Relaxed structures: Si2CGe

In Si2CGe, one C atom in 12 (site 3 of 4) was replaced by B, N or P. All runs used one cell of 48 atoms, in which the atoms and the lattice relaxed.

B substituting for C (site 3 of 4) in Si2CGe (P3m1), 1 in 12, relaxed in PBE:
{"group": "P31m", "cell": {"a": 6.009, "c": 23.84}, "sites": [["B", "1a", 0, 0, 0.9493], ["C", "2b", "1/3", "2/3", 0.947], ["C", "3c", 0, 0.3338, 0.4888], ["C", "3c", 0, 0.3383, 0.8418], ["C", "3c", 0, 0.6671, 0.5916], ["Ge", "1a", 0, 0, 0.3636], ["Ge", "1a", 0, 0, 0.7156], ["Ge", "2b", "1/3", "2/3", 0.3625], ["Ge", "2b", "1/3", "2/3", 0.7142], ["Ge", "3c", 0, 0.3311, 0.2178], ["Ge", "3c", 0, 0.6606, 0.0712], ["Si", "1a", 0, 0, 0.265], ["Si", "1a", 0, 0, 0.6146], ["Si", "1a", 0, 0, 0.8665], ["Si", "2b", "1/3", "2/3", 0.2635], ["Si", "2b", "1/3", "2/3", 0.614], ["Si", "2b", "1/3", "2/3", 0.8668], ["Si", "3c", 0, 0.3287, 0.1181], ["Si", "3c", 0, 0.3345, 0.4091], ["Si", "3c", 0, 0.3358, 0.7621], ["Si", "3c", 0, 0.6577, 0.9691], ["Si", "3c", 0, 0.6668, 0.5119]]}

N substituting for C (site 3 of 4) in Si2CGe (P3m1), 1 in 12, relaxed in PBE:
48
Lattice="0.0395 5.2276 2.9092 -0.079 -5.3219 3.0726 23.6503 0.2732 -0.1577" pbc="T T T"
Si 12.106 0.146 -0.077
C 14.005 0.139 -0.072
Si 22.891 0.171 -0.04
Si 20.493 -1.585 0.92
Si 20.539 1.847 0.915
Si 14.544 1.881 0.895
Ge 16.936 1.878 0.897
N 22.266 1.471 1.132
Si 18.094 3.632 1.838
C 20.011 3.615 1.841
Si 9.62 -3.358 1.939
Ge 5.009 -3.348 1.94
C 11.528 0.121 1.911
Si 17.981 0.114 1.915
C 19.876 0.114 1.915
Ge 5.254 0.189 1.872
Si 9.622 0.153 1.893
Si 2.623 -3.491 2.022
C 11.515 -3.394 1.963
Si 18.015 -3.382 1.98
C 19.932 -3.394 1.993
Si 2.905 0.035 1.961
Si 22.953 -1.293 2.728
Si 22.891 1.835 2.843
Si 12.068 -1.656 2.937
C 13.969 -1.662 2.94
Ge 1.647 -1.621 2.917
Ge 1.646 1.741 2.867
C 14.005 1.847 2.887
Si 12.106 1.855 2.884
Ge 1.567 -5.219 3.103
C 22.415 3.711 3.696
Si 6.212 3.568 3.821
Ge 8.576 3.605 3.833
Ge 16.95 3.566 3.845
Si 6.161 -3.363 3.923
Ge 8.517 -3.398 3.943
Ge 8.537 0.104 3.915
Si 14.511 0.073 3.922
Ge 16.91 0.075 3.942
Si 20.493 0.127 3.884
C 22.375 0.276 3.892
Si 14.551 3.583 3.856
Si 6.173 0.096 3.953
C 11.515 -1.681 4.929
Ge 5.009 -1.638 4.901
Si 9.62 -1.643 4.909
Si 2.623 -1.781 4.983

P substituting for C (site 3 of 4) in Si2CGe (P3m1), 1 in 12, relaxed in PBE:
{"group": "P31m", "cell": {"a": 6.084, "c": 23.691}, "sites": [["C", "2b", "1/3", "2/3", 0.9471], ["C", "3c", 0, 0.3337, 0.4882], ["C", "3c", 0, 0.3385, 0.8418], ["C", "3c", 0, 0.6671, 0.5915], ["Ge", "1a", 0, 0, 0.3634], ["Ge", "1a", 0, 0, 0.7161], ["Ge", "2b", "1/3", "2/3", 0.3626], ["Ge", "2b", "1/3", "2/3", 0.7144], ["Ge", "3c", 0, 0.3315, 0.2186], ["Ge", "3c", 0, 0.661, 0.0738], ["P", "1a", 0, 0, 0.9521], ["Si", "1a", 0, 0, 0.264], ["Si", "1a", 0, 0, 0.6142], ["Si", "1a", 0, 0, 0.8579], ["Si", "2b", "1/3", "2/3", 0.2628], ["Si", "2b", "1/3", "2/3", 0.6134], ["Si", "2b", "1/3", "2/3", 0.8657], ["Si", "3c", 0, 0.3292, 0.1182], ["Si", "3c", 0, 0.3342, 0.408], ["Si", "3c", 0, 0.3368, 0.7607], ["Si", "3c", 0, 0.6174, 0.9733], ["Si", "3c", 0, 0.6669, 0.5113]]}
